Relaxed structures: BaSrCuO3

Films of BaSrCuO3 with (100) faces were cut to different thicknesses. Each has the bulk's composition, and bare surfaces. Indices refer to the conventional cell of the ordered crystal (Pmmn). The in-plane lattice was held at the bulk's, and all atoms relaxed.

The (100) surface of BaSrCuO3 (Pmmn), 3.7 Å film, spin-polarized, relaxed in PBE:
12
Lattice="4.0825 0 0 0 12.9193 0 0 0 14.843" pbc="T T F"
Ba 0 5.644 6.011
Sr 0 0.934 6.32
O 0 3.25 6.608
Cu 2.041 3.236 7.109
O 2.041 5.165 7.28
O 2.041 1.298 7.388
O 0 11.621 7.455
O 0 7.754 7.563
Cu 0 9.684 7.734
O 2.041 9.67 8.235
Sr 2.041 11.985 8.522
Ba 2.041 7.276 8.832

The (100) surface of BaSrCuO3 (Pmmn), 7.4 Å film, spin-polarized, relaxed in PBE:
24
Lattice="4.0825 0 0 0 12.9193 0 0 0 18.5289" pbc="T T F"
Ba 0 5.425 6.258
Sr 0 0.909 6.577
Cu 0 9.682 6.904
O 0 7.741 7.015
O 2.041 9.693 7.033
O 0 11.585 7.161
O 2.041 5.089 7.692
O 0 3.113 7.756
Cu 2.041 3.125 7.772
O 2.041 1.151 7.867
Sr 2.041 11.522 8.516
Ba 2.041 7.825 8.581
Ba 0 5.094 9.948
Sr 0 1.398 10.013
O 0 11.769 10.662
O 0 7.83 10.837
Cu 0 9.795 10.757
O 2.041 9.806 10.773
O 2.041 1.334 11.368
O 0 3.226 11.496
O 2.041 5.178 11.514
Cu 2.041 3.237 11.625
Sr 2.041 12.01 11.952
Ba 2.041 7.494 12.271
